Crystal record: Cu4PBr (P6mm)

The starting structure is that of Cu2Te (P6/mmm), with Te replaced by equal parts of P and Br in one ordered arrangement.

Method
We optimised the atoms and lattice with plane-wave PBE+D3(BJ) in GPAW, keeping the symmetry.

Computing times, on virtual CPUs of a shared server
Method | k-points | One run
PBE+D3(BJ) (GPAW) | 10×10×5 | 4.5 min on 2 CPUs
r2SCAN+rVV10 (VASP) | 10×10×5 | not given
HSE06 (VASP) | 6×6×3 | not given
One run is the wall time to compute the 6-atom cell from scratch, at fixed geometry with those k-points, plus any analysis of its bands, orbitals and charges, which differs between methods.

A machine-learned potential finds that this structure, once disturbed, distorts and gains at least 311 meV per atom. The density of states is a broadened average over interpolated bands, and can be 20% or more from the value at the Fermi level itself. The formation energy's elemental references include the Br2 molecule and orthorhombic P.

Properties
Property | PBE+D3(BJ)
Formation energy (eV/atom) | 0.286
Volume per atom (Å³) | 17.48
Density of states at E_F (states/eV per atom) | 0.25

It has no band gap in PBE+D3(BJ). Local-orbital vdW-DF2 in the program SIESTA disagrees on the volume per atom, giving 20.69 Å³.

Stability
In PBE+D3(BJ) it is unstable against its elements.

Structure
The crystal is hexagonal (P6mm). Its primitive cell in JSON:
{"lattice_angstrom": [[4.0907, 0.0, 0.0], [-2.0453, 3.5426, 0.0], [0.0, 0.0, 7.2361]], "species": ["P", "Cu", "Cu", "Cu", "Cu", "Br"], "fractional": [[0.0, 0.0, 0.7774], [0.6667, 0.3333, 0.14], [0.3333, 0.6667, 0.14], [0.3333, 0.6667, 0.804], [0.6667, 0.3333, 0.804], [0.0, 0.0, 0.3344]]}